Relaxed structures: TiSi2O6

Biaxial strain was applied to TiSi2O6 in the (001) plane. Positive strain is tensile. Indices refer to the conventional cell of the ordered crystal (C222). The atoms and the rest of the lattice relaxed, so that the only stress is the imposed one.

TiSi2O6 (C222), relaxed in PBEsol (VASP):
{"group": "C222", "cell": {"a": 5.156, "b": 9.436, "c": 5.825}, "sites": [["O", "4g", 0, 0.2172, 0], ["O", "8l", 0.1973, 0.388, 0.6794], ["Si", "4k", 0.25, 0.25, 0.8406], ["Ti", "2c", 0, 0.5, 0.5]]}

TiSi2O6 (C222), -1.5% biaxial strain in the (001) plane, relaxed in PBEsol (VASP):
{"group": "C222", "cell": {"a": 5.078, "b": 9.292, "c": 5.934}, "sites": [["O", "4g", 0, 0.2158, 0], ["O", "8l", 0.1992, 0.3889, 0.68], ["Si", "4k", 0.25, 0.25, 0.8407], ["Ti", "2c", 0, 0.5, 0.5]]}

TiSi2O6 (C222), -1.5% biaxial strain in the (001) plane, relaxed in r2SCAN (VASP):
{"group": "C222", "cell": {"a": 5.058, "b": 9.28, "c": 5.92}, "sites": [["O", "4g", 0, 0.2175, 0], ["O", "8l", 0.2012, 0.3887, 0.6808], ["Si", "4k", 0.25, 0.25, 0.8409], ["Ti", "2c", 0, 0.5, 0.5]]}

TiSi2O6 (C222), -0.75% biaxial strain in the (001) plane, relaxed in PBEsol (VASP):
{"group": "C222", "cell": {"a": 5.117, "b": 9.363, "c": 5.88}, "sites": [["O", "4g", 0, 0.2166, 0], ["O", "8l", 0.1983, 0.3884, 0.6797], ["Si", "4k", 0.25, 0.25, 0.8406], ["Ti", "2c", 0, 0.5, 0.5]]}

TiSi2O6 (C222), -0.75% biaxial strain in the (001) plane, relaxed in r2SCAN (VASP):
{"group": "C222", "cell": {"a": 5.097, "b": 9.35, "c": 5.866}, "sites": [["O", "4g", 0, 0.2181, 0], ["O", "8l", 0.2003, 0.3882, 0.6804], ["Si", "4k", 0.25, 0.25, 0.8409], ["Ti", "2c", 0, 0.5, 0.5]]}

TiSi2O6 (C222), +0.75% biaxial strain in the (001) plane, relaxed in PBEsol (VASP):
{"group": "C222", "cell": {"a": 5.194, "b": 9.505, "c": 5.771}, "sites": [["O", "4g", 0, 0.2177, 0], ["O", "8l", 0.1965, 0.3876, 0.679], ["Si", "4k", 0.25, 0.25, 0.8406], ["Ti", "2c", 0, 0.5, 0.5]]}

TiSi2O6 (C222), +0.75% biaxial strain in the (001) plane, relaxed in r2SCAN (VASP):
{"group": "C222", "cell": {"a": 5.174, "b": 9.492, "c": 5.756}, "sites": [["O", "4g", 0, 0.2193, 0], ["O", "8l", 0.1986, 0.3873, 0.6796], ["Si", "4k", 0.25, 0.25, 0.8407], ["Ti", "2c", 0, 0.5, 0.5]]}

TiSi2O6 (C222), +1.5% biaxial strain in the (001) plane, relaxed in PBEsol (VASP):
{"group": "C222", "cell": {"a": 5.233, "b": 9.575, "c": 5.714}, "sites": [["O", "4g", 0, 0.2183, 0], ["O", "8l", 0.1957, 0.3872, 0.6787], ["Si", "4k", 0.25, 0.25, 0.8405], ["Ti", "2c", 0, 0.5, 0.5]]}

TiSi2O6 (C222), +1.5% biaxial strain in the (001) plane, relaxed in r2SCAN (VASP):
{"group": "C222", "cell": {"a": 5.212, "b": 9.562, "c": 5.7}, "sites": [["O", "4g", 0, 0.2198, 0], ["O", "8l", 0.1978, 0.3869, 0.6792], ["Si", "4k", 0.25, 0.25, 0.8407], ["Ti", "2c", 0, 0.5, 0.5]]}

TiSi2O6 (C222), +1.5% biaxial strain in the (001) plane, other dimensions held, relaxed in PBEsol (VASP):
{"group": "C222", "cell": {"a": 5.233, "b": 9.575, "c": 5.826}, "sites": [["O", "4g", 0, 0.2185, 0], ["O", "8l", 0.1921, 0.3864, 0.6798], ["Si", "4k", 0.25, 0.25, 0.8413], ["Ti", "2c", 0, 0.5, 0.5]]}

TiSi2O6 (C222), +1.5% biaxial strain in the (001) plane, other dimensions held, relaxed in r2SCAN (VASP):
{"group": "C222", "cell": {"a": 5.212, "b": 9.562, "c": 5.812}, "sites": [["O", "4g", 0, 0.2197, 0], ["O", "8l", 0.1942, 0.3862, 0.6805], ["Si", "4k", 0.25, 0.25, 0.8415], ["Ti", "2c", 0, 0.5, 0.5]]}
